Relaxed structures: InCuO

In InCuO, every Cu atom was replaced by Na, Ag or Hg. Each began in the structure of InCuO, and the atoms and the lattice relaxed within its symmetry.

InAgO (Cmme), unstable to distortion according to a learned potential, relaxed in PBE (GPAW):
{"group": "Cmme", "cell": {"a": 6.375, "b": 8.434, "c": 4.609}, "sites": [["Ag", "4e", 0.25, 0.25, 0], ["In", "4d", 0, 0, 0.5], ["O", "4g", 0, 0.25, 0.7076]]}
